Orthorhombic Mo2Ag3Co3 from first principles

Mo2Ag3Co3 was derived from Mo2Ru3Co3 (Amm2; itself made from MoRu3 by substitution) by replacing Ru by Ag.

How was it computed?
The geometry is from PBEsol (VASP, 450 eV cutoff) under symmetry constraints. Single-point runs followed with r2SCAN (VASP) and TM (VASP). Values from the machine-learned potential PET-OMat-S follow a separate relaxation.

Computing times, on virtual CPUs of a shared Intel Xeon server
Method | k-points | One run
PBEsol (VASP) | 8×8×8 | not given
r2SCAN (VASP) | 8×8×8 | not given
TM (VASP) | 8×8×8 | not given
PET-OMat-S | n/a | under 1 s on 1 CPU
PBEsol+DMFT (w2dynamics) | 8×8×8 | 11 min on 16 CPUs
One run is the wall time to compute the 8-atom cell from scratch, at fixed geometry with those k-points, plus any analysis of its bands, orbitals and charges, which differs between methods. DMFT's k-points and times are for primitive cells, which can have fewer atoms, and one run covers its bands and all the iterations of its loop.

TM is Tao and Mo's meta-GGA, which comes from an expansion of the density matrix. The density of states is a broadened average over interpolated bands, and can be 20% or more from the value at the Fermi level itself. The spins were started parallel, and another order may lie lower.

Where are the atoms?
Orthorhombic, Amm2 (No. 38), with a = 4.314 Å, b = 5.344 Å, c = 9.712 Å
Co 4d (0, 0.230, 0.405), 2b (1/2, 0, 0.833)
Mo 2b (1/2, 0, 0.333), 2a (0, 0, 0.722)
Ag 2a (0, 0, 0.151), 4e (1/2, 0.255, 0.076)

What is known of its stability?
At 0 K, PET-OMat-S finds a vibration that is very soft or unstable. In PBEsol it is unstable against its elements.

What does the calculation predict?
Property | PBEsol | PET-OMat-S | r2SCAN | TM
Formation energy (eV/atom) | 0.475 | 0.492 | n/a | n/a
Spin moment per atom (μB) | 0.02 | n/a | 0.60 | 0.34
Volume per atom (Å³) | 14.00 | 14.81 | n/a | n/a
Density of states at E_F (states/eV per atom) | 1.09 | n/a | 0.64 | 0.97

It has no band gap in PBEsol, and the states at the Fermi level are mainly Co d and Mo d. Dynamical mean-field theory (PBEsol+DMFT in w2dynamics; U = 7.3 eV and J = 0.88 eV on Co d; U = 3.2 eV and J = 0.53 eV on Mo d) describes the paramagnet at 600 K. Such results depend on U and J. The paramagnet is a Fermi liquid. It has a mass enhancement of 1.4 and no large unscreened d moment.